Relaxed structures: NaNbSe2

In NaNbSe2, every Se atom was replaced by O or S. Each began in the structure of NaNbSe2, and the atoms and the lattice relaxed within its symmetry.

NaNbSe2 (P63/mmc), relaxed in PBEsol (Quantum ESPRESSO):
{"group": "P6_3/mmc", "cell": {"a": 3.515, "c": 14.921}, "sites": [["Na", "2a", 0, 0, 0], ["Nb", "2b", 0, 0, 0.25], ["Se", "4f", "1/3", "2/3", 0.1405]]}

NaNbSe2 (P63/mmc), relaxed in LDA (VASP):
{"group": "P6_3/mmc", "cell": {"a": 3.491, "c": 14.705}, "sites": [["Na", "2a", 0, 0, 0], ["Nb", "2b", 0, 0, 0.25], ["Se", "4f", "1/3", "2/3", 0.1392]]}

NaNbSe2 (P63/mmc), relaxed in LAK (VASP):
{"group": "P6_3/mmc", "cell": {"a": 3.626, "c": 14.814}, "sites": [["Na", "2a", 0, 0, 0], ["Nb", "2b", 0, 0, 0.25], ["Se", "4f", "1/3", "2/3", 0.1377]]}

NaNbO2 (P63/mmc), relaxed in PBEsol (Quantum ESPRESSO):
{"group": "P6_3/mmc", "cell": {"a": 2.931, "c": 11.87}, "sites": [["Na", "2a", 0, 0, 0], ["Nb", "2b", 0, 0, 0.25], ["O", "4f", "1/3", "2/3", 0.1398]]}

NaNbO2 (P63/mmc), relaxed in LDA (VASP):
{"group": "P6_3/mmc", "cell": {"a": 2.908, "c": 11.672}, "sites": [["Na", "2a", 0, 0, 0], ["Nb", "2b", 0, 0, 0.25], ["O", "4f", "1/3", "2/3", 0.1386]]}

NaNbS2 (P63/mmc), relaxed in PBEsol (Quantum ESPRESSO):
{"group": "P6_3/mmc", "cell": {"a": 3.375, "c": 14.181}, "sites": [["Na", "2a", 0, 0, 0], ["Nb", "2b", 0, 0, 0.25], ["S", "4f", "1/3", "2/3", 0.1412]]}

NaNbS2 (P63/mmc), relaxed in LDA (VASP):
{"group": "P6_3/mmc", "cell": {"a": 3.351, "c": 13.987}, "sites": [["Na", "2a", 0, 0, 0], ["Nb", "2b", 0, 0, 0.25], ["S", "4f", "1/3", "2/3", 0.1399]]}

NaNbS2 (P63/mmc), relaxed in LAK (VASP):
{"group": "P6_3/mmc", "cell": {"a": 3.467, "c": 14.084}, "sites": [["Na", "2a", 0, 0, 0], ["Nb", "2b", 0, 0, 0.25], ["S", "4f", "1/3", "2/3", 0.138]]}

NaNbS2 (P63/mmc), held on the lattice of NaNbSe2, relaxed in PBEsol (Quantum ESPRESSO):
{"group": "P6_3/mmc", "cell": {"a": 3.515, "c": 14.921}, "sites": [["Na", "2a", 0, 0, 0], ["Nb", "2b", 0, 0, 0.25], ["S", "4f", "1/3", "2/3", 0.1476]]}

NaNbS2 (P63/mmc), held on the lattice of NaNbSe2, relaxed in LDA (VASP):
{"group": "P6_3/mmc", "cell": {"a": 3.491, "c": 14.705}, "sites": [["Na", "2a", 0, 0, 0], ["Nb", "2b", 0, 0, 0.25], ["S", "4f", "1/3", "2/3", 0.1463]]}
